Crystal record: CaPt3Ga4 (P4/mmm)

This crystal was built from SrPt3Ga4 (P4/mmm) by replacing Sr by Ca.

Method
The DFT code relaxed the cell in PBEsol, with the DFT code's soft PAW datasets, plane waves to 420 eV, Gaussian smearing of 0.1 eV. A copy was also relaxed with the hybrid HSE06.

Computing times, on virtual CPUs of a shared AMD EPYC server
Method | k-points | One run
PBEsol | 9×9×5 | 36 s on 1 CPU
r2SCAN | 9×9×5 | 59 s on 1 CPU
HSE06 | 7×7×4 | 51 s on 4 CPUs
One run is the wall time to compute the 8-atom cell from scratch, at fixed geometry with those k-points, plus any analysis of its bands, orbitals and charges, which differs between methods.

The resistivity is only the part that phonons cause in a perfect, ordered crystal, by the Boltzmann equation with harmonic phonons and no thermal expansion. In tests, half of 74 compounds measured 1.1 to 2 times r2SCAN's value, or 1.2 to 2.1 times PBEsol's, in part from their defects. A quarter measured more, carbides often several times as much, and a few about a third less than was computed. Spin-orbit coupling is left out, and can matter with Pt: in tests with Ta, W, Re, Ir and Pt, leaving it out put the resistivity 4 to 36% low. The mean over directions is the inverse of the mean conductivity, and is near a polycrystal's value. HSE06 tends to make a metal's bands too wide and its moments too large, so a GGA is often nearer to measurement.

Properties
Formation energy (eV/atom): PBEsol gives −0.716, HSE06 gives −0.821
Volume per atom (Å³): PBEsol gives 18.22, HSE06 gives 18.62
Resistivity from phonons at 300 K (mean over directions), in μΩ cm: PBEsol gives 17.0
Bulk modulus (GPa): PBEsol gives 118, HSE06 gives 105

It has no band gap in PBEsol, and the states at the Fermi level are mainly Ga p and Pt d. It has none in HSE06 either.

Stability
At 0 K, PBEsol finds no imaginary vibration in a supercell of 144 atoms.

Structure
data_CaPt3Ga4
_symmetry_space_group_name_H-M 'P4/mmm'
_symmetry_Int_Tables_number 123
_cell_length_a 4.133
_cell_length_b 4.133
_cell_length_c 8.537
_cell_angle_alpha 90
_cell_angle_beta 90
_cell_angle_gamma 90
loop_
_atom_site_label
_atom_site_fract_x
_atom_site_fract_y
_atom_site_fract_z
Ga1 0 0.5 0.3228
Ca1 0 0 0
Pt1 0 0 0.5
Pt2 0.5 0.5 0.1546